Relaxed structures: Hf3Nb3Si2

In Hf3Nb3Si2, a fraction x of the Si atoms was replaced by Sn. Every composition used one cell of 16 atoms with 4 of these sites, and the atoms and the lattice relaxed.

Hf3Nb3Si2 (R-3), relaxed in r2SCAN (VASP):
{"group": "R-3", "cell": {"a": 7.413, "c": 18.075}, "sites": [["Hf", "18f", 0.0061, 0.2553, 0.1207], ["Nb", "18f", 0.0132, 0.7605, 0.374], ["Si", "3a", 0, 0, 0], ["Si", "3b", 0, 0, 0.5], ["Si", "6c", 0, 0, 0.2497]]}

Hf3Nb3Si2 (R-3), relaxed in PBEsol (VASP):
{"group": "R-3", "cell": {"a": 7.358, "c": 17.918}, "sites": [["Hf", "18f", 0.0041, 0.2542, 0.1206], ["Nb", "18f", 0.0127, 0.7599, 0.3748], ["Si", "3a", 0, 0, 0], ["Si", "3b", 0, 0, 0.5], ["Si", "6c", 0, 0, 0.2513]]}

Hf6Nb6SnSi3 (R-3), relaxed in PBEsol (VASP):
{"group": "R-3", "cell": {"a": 7.442, "c": 18.056}, "sites": [["Hf", "18f", 0.0071, 0.2672, 0.1241], ["Nb", "18f", 0.0165, 0.7648, 0.3763], ["Si", "3b", 0, 0, 0.5], ["Si", "6c", 0, 0, 0.2523], ["Sn", "3a", 0, 0, 0]]}

Hf3Nb3SnSi (R-3), relaxed in PBEsol (VASP):
{"group": "R-3", "cell": {"a": 7.513, "c": 18.207}, "sites": [["Hf", "18f", 0.0104, 0.2558, 0.1192], ["Nb", "18f", 0.0137, 0.7641, 0.3753], ["Si", "3a", 0, 0, 0], ["Si", "3b", 0, 0, 0.5], ["Sn", "6c", 0, 0, 0.2483]]}

Hf6Nb6Sn3Si (R-3), relaxed in PBEsol (VASP):
{"group": "R-3", "cell": {"a": 7.591, "c": 18.351}, "sites": [["Hf", "18f", 0.0151, 0.2696, 0.1235], ["Nb", "18f", 0.0172, 0.7696, 0.3771], ["Si", "3b", 0, 0, 0.5], ["Sn", "3a", 0, 0, 0], ["Sn", "6c", 0, 0, 0.2493]]}

Hf3Nb3Sn2 (R-3), relaxed in PBEsol (VASP):
{"group": "R-3", "cell": {"a": 7.608, "c": 18.721}, "sites": [["Hf", "18f", 0.0084, 0.7524, 0.1208], ["Nb", "18f", 0.0121, 0.2518, 0.372], ["Sn", "3a", 0, 0, 0], ["Sn", "3b", 0, 0, 0.5], ["Sn", "6c", 0, 0, 0.2478]]}
